Relaxed structures: Sn4Bi2P

Films of Sn4Bi2P with (10-11) faces were cut to different thicknesses. Each has the bulk's composition, and bare surfaces. Indices refer to the conventional cell of the ordered crystal (R-3m). The in-plane lattice was held at the bulk's, and all atoms relaxed.

Sn4Bi2P (R-3m), relaxed in PBEsol (our DFT code):
{"group": "R-3m", "cell": {"a": 4.267, "c": 37.073}, "sites": [["Bi", "6c", 0, 0, 0.4271], ["P", "3a", 0, 0, 0], ["Sn", "6c", 0, 0, 0.1402], ["Sn", "6c", 0, 0, 0.2965]]}

Sn4Bi2P (R-3m), relaxed in vdW-DF-cx (SIESTA):
{"group": "R-3m", "cell": {"a": 4.311, "c": 37.599}, "sites": [["Bi", "6c", 0, 0, 0.4275], ["P", "3a", 0, 0, 0], ["Sn", "6c", 0, 0, 0.1402], ["Sn", "6c", 0, 0, 0.2957]]}

The (10-11) surface of Sn4Bi2P (R-3m), 3.7 Å film, relaxed in r2SCAN (our DFT code):
7
Lattice="4.3031 0 0 -2.1515 12.6301 0 0 0 16.1406" pbc="T T F"
Sn 2.152 11.937 6.773
Bi 0 3.776 7.434
Sn 0 7.822 7.676
P 2.152 0.373 8.07
Sn 2.152 5.554 8.465
Bi 2.152 9.6 8.707
Sn 0 1.439 9.368

The (10-11) surface of Sn4Bi2P (R-3m), 3.7 Å film, relaxed in PBEsol (our DFT code):
7
Lattice="4.2667 0 0 -2.1333 12.4191 0 0 0 16.1406" pbc="T T F"
Sn 2.133 11.936 6.642
Bi 0 3.565 7.577
Sn 0 7.659 7.669
P 2.133 0.366 8.07
Sn 2.133 5.493 8.471
Bi 2.133 9.587 8.564
Sn 0 1.216 9.498

The (10-11) surface of Sn4Bi2P (R-3m), 3.7 Å film, relaxed in vdW-DF-cx (SIESTA):
7
Lattice="4.3118 0 0 -2.1559 12.5943 0 0 0 16.1406" pbc="T T F"
Sn 2.156 11.946 6.702
Bi 0 3.706 7.426
Sn 0 7.798 7.617
P 2.156 0.372 8.07
Sn 2.156 5.539 8.524
Bi 2.156 9.631 8.715
Sn 0 1.392 9.439

The (10-11) surface of Sn4Bi2P (R-3m), 7.4 Å film, relaxed in r2SCAN (our DFT code):
14
Lattice="4.3031 0 0 -2.1515 12.6301 0 0 0 19.8173" pbc="T T F"
Sn 0 0.357 6.939
Bi 0 3.63 7.113
Bi 2.152 9.706 8.382
P 2.152 0.801 8.503
Sn 0 7.329 8.46
Sn 2.152 5.161 8.573
Sn 0 2.435 9.875
Sn 0 11.313 9.942
Sn 2.152 8.588 11.244
P 0 0.318 11.314
Bi 2.152 4.042 11.436
Sn 0 6.419 11.357
Bi 0 10.118 12.705
Sn 2.152 0.761 12.878

The (10-11) surface of Sn4Bi2P (R-3m), 7.4 Å film, relaxed in PBEsol (our DFT code):
14
Lattice="4.2667 0 0 -2.1333 12.4191 0 0 0 19.8173" pbc="T T F"
Sn 0 0.423 7.001
Bi 0 3.687 7.391
Bi 2.133 9.626 8.03
Sn 0 7.185 8.363
P 2.133 0.976 8.549
Sn 2.133 5.118 9.003
Sn 0 11.126 9.731
Sn 0 2.393 10.086
Sn 2.133 8.401 10.814
P 0 0.123 11.268
Sn 0 6.333 11.454
Bi 2.133 3.893 11.787
Bi 0 9.832 12.426
Sn 2.133 0.676 12.817

The (10-11) surface of Sn4Bi2P (R-3m), 7.4 Å film, relaxed in vdW-DF-cx (SIESTA):
14
Lattice="4.3118 0 0 -2.1559 12.5943 0 0 0 19.8173" pbc="T T F"
Sn 0 0.4 6.909
Bi 0 3.719 7.296
Bi 2.156 9.749 8.077
Sn 0 7.301 8.353
P 2.156 0.954 8.506
Sn 2.156 5.179 8.904
Sn 0 11.279 9.778
Sn 0 2.431 10.04
Sn 2.156 8.53 10.914
P 0 0.161 11.311
Sn 0 6.409 11.464
Bi 2.156 3.961 11.74
Bi 0 9.99 12.522
Sn 2.156 0.715 12.909

The (10-11) surface of Sn4Bi2P (R-3m), 11.0 Å film, relaxed in r2SCAN (our DFT code):
21
Lattice="4.3031 0 0 -2.1515 12.6301 0 0 0 23.494" pbc="T T F"
Bi 0 3.267 6.36
Sn 0 0.117 6.881
Sn 2.152 5.14 7.293
P 2.152 0.529 8.497
Sn 0 7.279 8.739
Bi 2.152 9.361 9.218
Sn 0 2.209 9.305
Bi 2.152 4.32 10.211
Sn 0 11.795 10.718
Sn 0 5.933 11.519
P 0 0.745 11.747
Sn 2.152 8.188 11.975
Sn 2.152 2.326 12.776
Bi 0 9.801 13.283
Sn 2.152 11.912 14.189
Bi 0 4.76 14.276
Sn 2.152 6.842 14.755
P 2.152 0.962 14.997
Sn 0 8.981 16.201
Sn 0 1.373 16.613
Bi 2.152 10.854 17.134

The (10-11) surface of Sn4Bi2P (R-3m), 11.0 Å film, relaxed in PBEsol (our DFT code):
21
Lattice="4.2667 0 0 -2.1333 12.4191 0 0 0 23.494" pbc="T T F"
Bi 0 3.051 6.422
Sn 2.133 12.215 7.117
Sn 2.133 5.037 7.25
P 2.133 0.516 8.599
Sn 0 7.098 8.76
Bi 2.133 9.305 9.076
Sn 0 2.187 9.359
Bi 2.133 4.318 10.198
Sn 0 11.547 10.783
P 0 0.733 11.747
Sn 0 5.834 11.671
Sn 2.133 8.051 11.823
Sn 2.133 2.338 12.711
Bi 0 9.567 13.296
Sn 2.133 11.698 14.135
Bi 0 4.58 14.418
Sn 2.133 6.787 14.734
P 2.133 0.95 14.895
Sn 0 8.848 16.244
Sn 0 1.67 16.377
Bi 2.133 10.834 17.072

The (10-11) surface of Sn4Bi2P (R-3m), 11.0 Å film, relaxed in vdW-DF-cx (SIESTA):
21
Lattice="4.3118 0 0 -2.1559 12.5943 0 0 0 23.494" pbc="T T F"
Bi 0 3.094 6.336
Sn 2.156 12.4 6.993
Sn 2.156 5.087 7.173
P 2.156 0.493 8.54
Sn 0 7.256 8.716
Bi 2.156 9.435 9.102
Sn 0 2.21 9.307
Bi 2.156 4.362 10.156
Sn 0 11.687 10.776
Sn 0 5.907 11.609
P 0 0.743 11.747
Sn 2.156 8.174 11.885
Sn 2.156 2.394 12.718
Bi 0 9.719 13.338
Sn 2.156 11.871 14.187
Bi 0 4.646 14.392
Sn 2.156 6.825 14.778
P 2.156 0.993 14.954
Sn 0 8.994 16.321
Sn 0 1.681 16.501
Bi 2.156 10.987 17.158
